Crystal record: TiAsS4 (P2/m)

The starting structure is a calculated one from the Alexandria database (agm003740756).

VASP relaxed the cell in r2SCAN+D3(BJ), with PBE PAW potentials (S, Ti_sv, As), a 450 eV cutoff, Gaussian smearing of 0.1 eV. That geometry also served for the hybrid HSE06+D3(BJ) (VASP) and rVV10 (Quantum ESPRESSO). A copy was also relaxed with rev-vdW-DF2 (VASP).

Computing times, on virtual CPUs of a shared Intel Xeon server
Method | k-points | One run
r2SCAN+D3(BJ) (VASP) | 7×12×7 | not given
rev-vdW-DF2 (VASP) | 7×12×7 | not given
rVV10 (Quantum ESPRESSO) | 7×12×7 | 1.9 min on 8 CPUs
r2SCAN (VASP) | 7×12×7 | not given
HSE06+D3(BJ) (VASP) | 6×10×6 | not given
PBEsol+DMFT (w2dynamics) | 10×6×6 | not given
One run is the wall time to compute the 6-atom cell from scratch, at fixed geometry with those k-points, plus any analysis of its bands, orbitals and charges, which differs between methods. HSE06+D3(BJ) (VASP) takes its exact exchange from every second k-point along each axis. DMFT's k-points and times are for primitive cells, which can have fewer atoms, and one run covers its bands and all the iterations of its loop.

The formation energy's elemental references include the S8 molecule. Optical values are for the mean permittivity over polarisations, from direct transitions, broadened by 0.1 eV or more, and lack excitons, local fields and phonons. They have a k-mesh of their own (12×20×12), which can leave them a few per cent off. Free electrons have Gaussian fillings of 0.2 eV here, and an assumed damping of 0.1 eV. In tests on known metals, the reflectance of orange or red light was typically 5 points off, but up to 30 in coloured ones such as copper and gold. In tests on known crystals, the index and extinction at 193 nm were typically 0.1 off, and at times 0.6. HSE06+D3(BJ) tends to make a metal's bands too wide and its moments too large, so a GGA is often nearer to measurement. The density of states is a broadened average over interpolated bands, and can be 20% or more from the value at the Fermi level itself.

Monoclinic, P2/m (No. 10), with a = 5.730 Å, b = 3.408 Å, c = 6.087 Å, β = 90.6°
S 2m (0.242, 0, 0.329), 2n (0.760, 1/2, 0.168)
Ti 1a (0, 0, 0)
As 1f (0, 1/2, 1/2)

Property | r2SCAN+D3(BJ) | HSE06+D3(BJ) | rev-vdW-DF2 | rVV10
Formation energy (eV/atom) | −0.800 | n/a | −0.766 | n/a
Volume per atom (Å³) | 19.81 | n/a | 19.62 | n/a
Reflectance at 589 nm (%) | 27.5 | n/a | 34.7 | n/a
Refractive index at 589 nm | 2.57 | n/a | 2.85 | n/a
Extinction coefficient at 193 nm | 2.77 | n/a | 2.39 | n/a
Density of states at E_F (states/eV per atom) | 0.33 | 0.22 | 0.47 | 0.41

It has no band gap in r2SCAN+D3(BJ). It has none in HSE06+D3(BJ) either. BEEF-vdW in the program VASP disagrees on the volume per atom, giving 22.07 Å³. Dynamical mean-field theory (PBEsol+DMFT in w2dynamics; U = 3.7 eV and J = 0.57 eV on Ti d; a static U of 2 eV on As p and 3 eV on S p) describes the paramagnet at 600 K. Such results depend on U and J, and some true Mott insulators stay metals. The paramagnet is a Fermi liquid. It has a mass enhancement of 1.0 and no large unscreened d moment.